Relaxed structures: Ba2NH

Biaxial strain was applied to Ba2NH in the (0001) plane. Positive strain is tensile. The atoms and the rest of the lattice relaxed, so that the only stress is the imposed one.

Ba2NH (R-3m), relaxed in PBE (VASP):
{"group": "R-3m", "cell": {"a": 4.021, "c": 20.726}, "sites": [["Ba", "6c", 0, 0, 0.2392], ["H", "3a", 0, 0, 0], ["N", "3b", 0, 0, 0.5]]}

Ba2NH (R-3m), relaxed in RPBE (SIESTA):
{"group": "R-3m", "cell": {"a": 4.092, "c": 21.15}, "sites": [["Ba", "6c", 0, 0, 0.2384], ["H", "3a", 0, 0, 0], ["N", "3b", 0, 0, 0.5]]}

Ba2NH (R-3m), -1% biaxial strain in the (0001) plane, relaxed in PBEsol (Quantum ESPRESSO):
{"group": "R-3m", "cell": {"a": 3.928, "c": 20.588}, "sites": [["Ba", "6c", 0, 0, 0.24], ["H", "3a", 0, 0, 0], ["N", "3b", 0, 0, 0.5]]}

Ba2NH (R-3m), -1% biaxial strain in the (0001) plane, relaxed in RPBE (SIESTA):
{"group": "R-3m", "cell": {"a": 4.051, "c": 21.255}, "sites": [["Ba", "6c", 0, 0, 0.2384], ["H", "3a", 0, 0, 0], ["N", "3b", 0, 0, 0.5]]}

Ba2NH (R-3m), -0.5% biaxial strain in the (0001) plane, relaxed in PBEsol (Quantum ESPRESSO):
{"group": "R-3m", "cell": {"a": 3.948, "c": 20.517}, "sites": [["Ba", "6c", 0, 0, 0.24], ["H", "3a", 0, 0, 0], ["N", "3b", 0, 0, 0.5]]}

Ba2NH (R-3m), -0.5% biaxial strain in the (0001) plane, relaxed in RPBE (SIESTA):
{"group": "R-3m", "cell": {"a": 4.072, "c": 21.203}, "sites": [["Ba", "6c", 0, 0, 0.2384], ["H", "3a", 0, 0, 0], ["N", "3b", 0, 0, 0.5]]}

Ba2NH (R-3m), +0.5% biaxial strain in the (0001) plane, relaxed in PBEsol (Quantum ESPRESSO):
{"group": "R-3m", "cell": {"a": 3.987, "c": 20.368}, "sites": [["Ba", "6c", 0, 0, 0.24], ["H", "3a", 0, 0, 0], ["N", "3b", 0, 0, 0.5]]}

Ba2NH (R-3m), +0.5% biaxial strain in the (0001) plane, relaxed in RPBE (SIESTA):
{"group": "R-3m", "cell": {"a": 4.113, "c": 21.096}, "sites": [["Ba", "6c", 0, 0, 0.2383], ["H", "3a", 0, 0, 0], ["N", "3b", 0, 0, 0.5]]}

Ba2NH (R-3m), +1% biaxial strain in the (0001) plane, relaxed in PBEsol (Quantum ESPRESSO):
{"group": "R-3m", "cell": {"a": 4.007, "c": 20.291}, "sites": [["Ba", "6c", 0, 0, 0.24], ["H", "3a", 0, 0, 0], ["N", "3b", 0, 0, 0.5]]}

Ba2NH (R-3m), +1% biaxial strain in the (0001) plane, relaxed in PBE (VASP):
{"group": "R-3m", "cell": {"a": 4.062, "c": 20.594}, "sites": [["Ba", "6c", 0, 0, 0.2392], ["H", "3a", 0, 0, 0], ["N", "3b", 0, 0, 0.5]]}

Ba2NH (R-3m), +1% biaxial strain in the (0001) plane, relaxed in RPBE (SIESTA):
{"group": "R-3m", "cell": {"a": 4.133, "c": 21.042}, "sites": [["Ba", "6c", 0, 0, 0.2383], ["H", "3a", 0, 0, 0], ["N", "3b", 0, 0, 0.5]]}

Ba2NH (R-3m), +1% biaxial strain in the (0001) plane, other dimensions held, relaxed in PBEsol (Quantum ESPRESSO):
{"group": "R-3m", "cell": {"a": 4.007, "c": 20.442}, "sites": [["Ba", "6c", 0, 0, 0.2396], ["H", "3a", 0, 0, 0], ["N", "3b", 0, 0, 0.5]]}

Ba2NH (R-3m), +1% biaxial strain in the (0001) plane, other dimensions held, relaxed in RPBE (SIESTA):
{"group": "R-3m", "cell": {"a": 4.133, "c": 21.149}, "sites": [["Ba", "6c", 0, 0, 0.2381], ["H", "3a", 0, 0, 0], ["N", "3b", 0, 0, 0.5]]}
